Sc2SbSe (R3m)

Sc2SbSe was modelled from Sc2SbTe (R3m) by replacing Te by Se.

Method
We optimised the atoms and lattice with plane-wave r2SCAN in our DFT code, keeping the symmetry. For comparison we relaxed it with PBEsol (our DFT code).

Computing times, on virtual CPUs of a shared AMD EPYC server
Method | k-points | One run
r2SCAN (our DFT code) | 10×10×10 | 67 s on 1 CPU
PBEsol (our DFT code) | 10×10×10 | 37 s on 1 CPU
rSCAN (GPAW) | 10×10×10 | not given
mBEEF (VASP) | 10×10×10 | not given
HSE06 (our DFT code) | 8×8×8 | 50 s on 4 CPUs
HISS (our DFT code) | 8×8×8 | 75 s on 4 CPUs
One run is the wall time to compute the 4-atom cell from scratch, at fixed geometry with those k-points, plus any analysis of its bands, orbitals and charges, which differs between methods.

The plasma energy is the unscreened one, from the bands' slopes on the Fermi surface, which was sampled on a fine grid of its own, and not on the k-mesh. It is not the plasmon's energy, which is shifted by transitions between bands. Among metals that have been measured, Drude fits to optical data mostly come within 10% of such values for simple and noble metals. They are up to about 40% lower for transition metals and their compounds, and lower still for strongly correlated ones. The mean over directions is a root mean square, and can be far from the value in any one direction: here the values in the basal plane and along c differ by a factor of up to 1.7. The resistivity is only the part that phonons cause in a perfect, ordered crystal, by the Boltzmann equation with harmonic phonons and no thermal expansion. In tests, half of 74 compounds measured 1.1 to 2 times r2SCAN's value, or 1.2 to 2.1 times PBEsol's, in part from their defects. A quarter measured more, carbides often several times as much, and a few about a third less than was computed. With a mean free path under about 3 nm a real metal's resistivity begins to saturate. That is left out, and may be why PBEsol puts titanium's and vanadium's about 25% high. Vanadium's is 60% high in r2SCAN, which makes its coupling too strong. The mean over directions is the inverse of the mean conductivity, and is near a polycrystal's value.

Properties
Method | Formation energy (eV/atom) | Volume per atom (Å³) | Resistivity from phonons at 300 K (mean over directions), in μΩ cm | Drude plasma energy (mean over directions), in eV
r2SCAN | −1.369 | 23.34 | 78.3 | 2.87
PBEsol | −1.235 | 22.44 | 66.3 | 2.89

It has no band gap in r2SCAN, and the states at the Fermi level are mainly Sc d. It has none in HSE06 or HISS either.

Stability
At 0 K, r2SCAN finds no imaginary vibration in a supercell of 256 atoms.

Structure
The crystal is trigonal (R3m). Its primitive cell in JSON:
{"lattice_angstrom": [[3.9285, 0.0, 0.0], [-1.9642, -3.4022, 0.0], [0.0, 2.2681, -6.9845]], "species": ["Sc", "Sc", "Sb", "Se"], "fractional": [[0.0051, 0.0102, 0.0153], [0.171, 0.3421, 0.5131], [0.5867, 0.1735, 0.7602], [0.757, 0.5141, 0.2711]]}